Relaxed structures: C10H10FeN4O10

Hydrostatic pressure was applied to C10H10FeN4O10. The atoms and the lattice relaxed at each pressure.

C10H10FeN4O10 (P-1), spin-polarized, relaxed in r2SCAN+rVV10 (our DFT code):
{"group": "P-1", "cell": {"a": 4.801, "b": 6.405, "c": 12.141, "alpha": 75.03, "beta": 85.43, "gamma": 69.31}, "sites": [["C", "2i", 0.0879, 0.2751, 0.1467], ["C", "2i", 0.0922, 0.8556, 0.7852], ["C", "2i", 0.1792, 0.7603, 0.5848], ["C", "2i", 0.1971, 0.8707, 0.6748], ["C", "2i", 0.3202, 0.1003, 0.7523], ["Fe", "1a", 0, 0, 0], ["H", "2i", 0.0619, 0.3901, 0.3137], ["H", "2i", 0.3344, 0.5871, 0.111], ["H", "2i", 0.4183, 0.2221, 0.7624], ["H", "2i", 0.4406, 0.2979, 0.9699], ["H", "2i", 0.4449, 0.0829, 0.5843], ["N", "2i", 0.1723, 0.9992, 0.832], ["N", "2i", 0.3387, 0.0274, 0.657], ["O", "2i", 0.0226, 0.6232, 0.606], ["O", "2i", 0.1536, 0.2461, 0.0476], ["O", "2i", 0.1693, 0.4032, 0.1905], ["O", "2i", 0.3027, 0.7976, 0.4935], ["O", "2i", 0.378, 0.7295, 0.0767]]}

C10H10FeN4O10 (P-1), spin-polarized, relaxed in rVV10 (our DFT code):
{"group": "P-1", "cell": {"a": 4.855, "b": 6.495, "c": 12.154, "alpha": 74.78, "beta": 86.15, "gamma": 70.36}, "sites": [["C", "2i", 0.087, 0.8556, 0.7845], ["C", "2i", 0.0931, 0.275, 0.1478], ["C", "2i", 0.1827, 0.7588, 0.5845], ["C", "2i", 0.1946, 0.8708, 0.6743], ["C", "2i", 0.3142, 0.1014, 0.7527], ["Fe", "1a", 0, 0, 0], ["H", "2i", 0.0592, 0.3951, 0.3155], ["H", "2i", 0.3318, 0.59, 0.113], ["H", "2i", 0.4118, 0.2223, 0.7639], ["H", "2i", 0.4434, 0.0835, 0.5848], ["H", "2i", 0.446, 0.2943, 0.9696], ["N", "2i", 0.165, 0.9997, 0.8318], ["N", "2i", 0.3353, 0.0283, 0.6572], ["O", "2i", 0.0306, 0.617, 0.6049], ["O", "2i", 0.1592, 0.247, 0.0481], ["O", "2i", 0.1753, 0.403, 0.1923], ["O", "2i", 0.3068, 0.797, 0.493], ["O", "2i", 0.3775, 0.7322, 0.0788]]}

C10H10FeN4O10 (P-1), spin-polarized, relaxed in LDA+U (SIESTA):
{"group": "P-1", "cell": {"a": 4.622, "b": 6.162, "c": 11.877, "alpha": 101.44, "beta": 93.94, "gamma": 111.51}, "sites": [["C", "2i", 0.0502, 0.1486, 0.7832], ["C", "2i", 0.0676, 0.2476, 0.578], ["C", "2i", 0.0763, 0.8692, 0.3311], ["C", "2i", 0.3682, 0.2822, 0.8505], ["C", "2i", 0.4364, 0.1004, 0.2466], ["Fe", "1a", 0, 0, 0], ["H", "2i", 0.0872, 0.4256, 0.1196], ["H", "2i", 0.274, 0.6899, 0.9708], ["H", "2i", 0.3318, 0.7764, 0.7697], ["H", "2i", 0.4314, 0.9066, 0.5791], ["H", "2i", 0.4695, 0.3989, 0.6883], ["N", "2i", 0.1777, 0.996, 0.1661], ["N", "2i", 0.3824, 0.0285, 0.3465], ["O", "2i", 0.0907, 0.7858, 0.5174], ["O", "2i", 0.1135, 0.7202, 0.9191], ["O", "2i", 0.3682, 0.3839, 0.6014], ["O", "2i", 0.4084, 0.2554, 0.953], ["O", "2i", 0.4147, 0.5854, 0.1964]]}

C10H10FeN4O10 (P-1), at 1.5 GPa, spin-polarized, relaxed in r2SCAN+rVV10 (our DFT code):
{"group": "P-1", "cell": {"a": 4.651, "b": 6.142, "c": 11.959, "alpha": 100.18, "beta": 93.95, "gamma": 111.04}, "sites": [["C", "2i", 0.0523, 0.1532, 0.7812], ["C", "2i", 0.0658, 0.861, 0.3305], ["C", "2i", 0.0673, 0.254, 0.5776], ["C", "2i", 0.3627, 0.2857, 0.8484], ["C", "2i", 0.4208, 0.0989, 0.2489], ["Fe", "1a", 0, 0, 0], ["H", "2i", 0.0733, 0.4222, 0.1149], ["H", "2i", 0.2658, 0.6822, 0.9697], ["H", "2i", 0.3583, 0.7755, 0.763], ["H", "2i", 0.4599, 0.4035, 0.6786], ["H", "2i", 0.4717, 0.9166, 0.5811], ["N", "2i", 0.1728, 0.9951, 0.1693], ["N", "2i", 0.3644, 0.0228, 0.3465], ["O", "2i", 0.0914, 0.7807, 0.5147], ["O", "2i", 0.1156, 0.718, 0.9212], ["O", "2i", 0.3638, 0.3908, 0.5973], ["O", "2i", 0.3966, 0.2533, 0.9489], ["O", "2i", 0.4239, 0.5812, 0.1968]]}

C10H10FeN4O10 (P-1), at 1.5 GPa, spin-polarized, relaxed in rVV10 (our DFT code):
{"group": "P-1", "cell": {"a": 4.702, "b": 6.272, "c": 12.006, "alpha": 100.58, "beta": 93.48, "gamma": 111.51}, "sites": [["C", "2i", 0.0568, 0.1531, 0.7807], ["C", "2i", 0.0634, 0.8619, 0.3309], ["C", "2i", 0.0655, 0.2541, 0.5772], ["C", "2i", 0.3669, 0.2854, 0.8474], ["C", "2i", 0.4162, 0.0998, 0.2482], ["Fe", "1a", 0, 0, 0], ["H", "2i", 0.0731, 0.4197, 0.1166], ["H", "2i", 0.2646, 0.6854, 0.9693], ["H", "2i", 0.3642, 0.7756, 0.7648], ["H", "2i", 0.4619, 0.4064, 0.6767], ["H", "2i", 0.4734, 0.9152, 0.5817], ["N", "2i", 0.1669, 0.9952, 0.1692], ["N", "2i", 0.3617, 0.0242, 0.3461], ["O", "2i", 0.095, 0.7809, 0.5149], ["O", "2i", 0.1175, 0.7205, 0.9193], ["O", "2i", 0.3622, 0.3945, 0.5959], ["O", "2i", 0.4018, 0.2544, 0.9487], ["O", "2i", 0.4184, 0.5824, 0.1984]]}

C10H10FeN4O10 (P-1), at 1.5 GPa, spin-polarized, relaxed in LDA+U (SIESTA):
{"group": "P-1", "cell": {"a": 4.524, "b": 5.898, "c": 11.792, "alpha": 100.06, "beta": 93.97, "gamma": 110.12}, "sites": [["C", "2i", 0.0492, 0.1556, 0.7804], ["C", "2i", 0.072, 0.2576, 0.5732], ["C", "2i", 0.0759, 0.8623, 0.3346], ["C", "2i", 0.3673, 0.29, 0.8471], ["C", "2i", 0.4377, 0.0986, 0.2472], ["Fe", "1a", 0, 0, 0], ["H", "2i", 0.0849, 0.4312, 0.1215], ["H", "2i", 0.2765, 0.6753, 0.9716], ["H", "2i", 0.3297, 0.7748, 0.7702], ["H", "2i", 0.4279, 0.9041, 0.5775], ["H", "2i", 0.4743, 0.4084, 0.6835], ["N", "2i", 0.1796, 0.9918, 0.1669], ["N", "2i", 0.3823, 0.0252, 0.3487], ["O", "2i", 0.0845, 0.7738, 0.523], ["O", "2i", 0.1176, 0.7117, 0.9185], ["O", "2i", 0.3744, 0.3935, 0.5958], ["O", "2i", 0.4051, 0.2605, 0.9505], ["O", "2i", 0.4122, 0.5742, 0.2006]]}

C10H10FeN4O10 (P-1), at 3 GPa, spin-polarized, relaxed in r2SCAN+rVV10 (our DFT code):
{"group": "P-1", "cell": {"a": 4.558, "b": 5.949, "c": 11.898, "alpha": 99.24, "beta": 93.9, "gamma": 110.17}, "sites": [["C", "2i", 0.0513, 0.1567, 0.779], ["C", "2i", 0.0651, 0.8571, 0.3334], ["C", "2i", 0.0737, 0.2596, 0.5739], ["C", "2i", 0.3627, 0.2905, 0.8459], ["C", "2i", 0.4254, 0.0986, 0.2499], ["Fe", "1a", 0, 0, 0], ["H", "2i", 0.071, 0.4266, 0.1169], ["H", "2i", 0.2691, 0.6723, 0.9699], ["H", "2i", 0.351, 0.7742, 0.7627], ["H", "2i", 0.4678, 0.4083, 0.6757], ["H", "2i", 0.4684, 0.9146, 0.5791], ["N", "2i", 0.1769, 0.9936, 0.1702], ["N", "2i", 0.3661, 0.0213, 0.3486], ["O", "2i", 0.0834, 0.7736, 0.5191], ["O", "2i", 0.1195, 0.713, 0.9206], ["O", "2i", 0.3738, 0.395, 0.5934], ["O", "2i", 0.3942, 0.2576, 0.9474], ["O", "2i", 0.4195, 0.5745, 0.1998]]}

C10H10FeN4O10 (P-1), at 3 GPa, spin-polarized, relaxed in rVV10 (our DFT code):
{"group": "P-1", "cell": {"a": 4.598, "b": 6.064, "c": 11.947, "alpha": 99.83, "beta": 93.28, "gamma": 110.41}, "sites": [["C", "2i", 0.0551, 0.1553, 0.7787], ["C", "2i", 0.0637, 0.8594, 0.3334], ["C", "2i", 0.0702, 0.2593, 0.5741], ["C", "2i", 0.3654, 0.2892, 0.8451], ["C", "2i", 0.4206, 0.1016, 0.249], ["Fe", "1a", 0, 0, 0], ["H", "2i", 0.0715, 0.4263, 0.1185], ["H", "2i", 0.2667, 0.6729, 0.9695], ["H", "2i", 0.3577, 0.7717, 0.7646], ["H", "2i", 0.4683, 0.4103, 0.674], ["H", "2i", 0.4704, 0.9118, 0.58], ["N", "2i", 0.1712, 0.9954, 0.17], ["N", "2i", 0.3637, 0.0246, 0.3479], ["O", "2i", 0.0886, 0.7736, 0.5186], ["O", "2i", 0.1205, 0.7129, 0.9188], ["O", "2i", 0.3704, 0.3983, 0.5925], ["O", "2i", 0.398, 0.2578, 0.9472], ["O", "2i", 0.4158, 0.5764, 0.2011]]}

C10H10FeN4O10 (P-1), at 3 GPa, spin-polarized, relaxed in LDA+U (SIESTA):
{"group": "P-1", "cell": {"a": 4.462, "b": 5.755, "c": 11.735, "alpha": 99.7, "beta": 93.76, "gamma": 109.48}, "sites": [["C", "2i", 0.0491, 0.1569, 0.7787], ["C", "2i", 0.0753, 0.8602, 0.3367], ["C", "2i", 0.0764, 0.2615, 0.5708], ["C", "2i", 0.3677, 0.2924, 0.8451], ["C", "2i", 0.4403, 0.1, 0.2481], ["Fe", "1a", 0, 0, 0], ["H", "2i", 0.0838, 0.4353, 0.1232], ["H", "2i", 0.278, 0.6673, 0.9721], ["H", "2i", 0.3254, 0.7721, 0.7699], ["H", "2i", 0.4244, 0.9014, 0.5763], ["H", "2i", 0.4799, 0.4115, 0.6814], ["N", "2i", 0.1817, 0.9923, 0.1678], ["N", "2i", 0.3833, 0.0251, 0.3503], ["O", "2i", 0.079, 0.7685, 0.5259], ["O", "2i", 0.1202, 0.7067, 0.918], ["O", "2i", 0.3811, 0.3961, 0.5931], ["O", "2i", 0.4043, 0.2622, 0.949], ["O", "2i", 0.4087, 0.5701, 0.2029]]}

C10H10FeN4O10 (P-1), at 4.5 GPa, spin-polarized, relaxed in r2SCAN+rVV10 (our DFT code):
{"group": "P-1", "cell": {"a": 4.483, "b": 5.828, "c": 11.831, "alpha": 98.89, "beta": 93.41, "gamma": 109.56}, "sites": [["C", "2i", 0.0484, 0.1548, 0.7775], ["C", "2i", 0.0669, 0.8572, 0.335], ["C", "2i", 0.0766, 0.262, 0.572], ["C", "2i", 0.3595, 0.2898, 0.8441], ["C", "2i", 0.4311, 0.103, 0.2505], ["Fe", "1a", 0, 0, 0], ["H", "2i", 0.071, 0.4337, 0.1192], ["H", "2i", 0.2662, 0.6586, 0.9693], ["H", "2i", 0.3431, 0.7681, 0.7624], ["H", "2i", 0.4642, 0.9115, 0.5781], ["H", "2i", 0.472, 0.4092, 0.6741], ["N", "2i", 0.1822, 0.9981, 0.1707], ["N", "2i", 0.3694, 0.0231, 0.3497], ["O", "2i", 0.0786, 0.7691, 0.5214], ["O", "2i", 0.1204, 0.7043, 0.9195], ["O", "2i", 0.3798, 0.3964, 0.5914], ["O", "2i", 0.3884, 0.257, 0.9466], ["O", "2i", 0.4185, 0.5731, 0.2016]]}

C10H10FeN4O10 (P-1), at 4.5 GPa, spin-polarized, relaxed in rVV10 (our DFT code):
{"group": "P-1", "cell": {"a": 4.52, "b": 5.929, "c": 11.901, "alpha": 99.46, "beta": 93.02, "gamma": 109.73}, "sites": [["C", "2i", 0.0532, 0.1552, 0.7773], ["C", "2i", 0.0644, 0.8585, 0.3351], ["C", "2i", 0.0743, 0.2621, 0.5723], ["C", "2i", 0.364, 0.2904, 0.8435], ["C", "2i", 0.4257, 0.1041, 0.25], ["Fe", "1a", 0, 0, 0], ["H", "2i", 0.0706, 0.431, 0.1199], ["H", "2i", 0.2677, 0.6638, 0.9695], ["H", "2i", 0.3503, 0.7679, 0.7639], ["H", "2i", 0.4667, 0.9093, 0.5786], ["H", "2i", 0.4741, 0.4117, 0.6727], ["N", "2i", 0.1757, 0.9975, 0.1708], ["N", "2i", 0.3662, 0.0253, 0.3494], ["O", "2i", 0.0831, 0.7688, 0.5208], ["O", "2i", 0.123, 0.7073, 0.9183], ["O", "2i", 0.3778, 0.3997, 0.5907], ["O", "2i", 0.3945, 0.259, 0.9463], ["O", "2i", 0.4134, 0.5733, 0.2027]]}
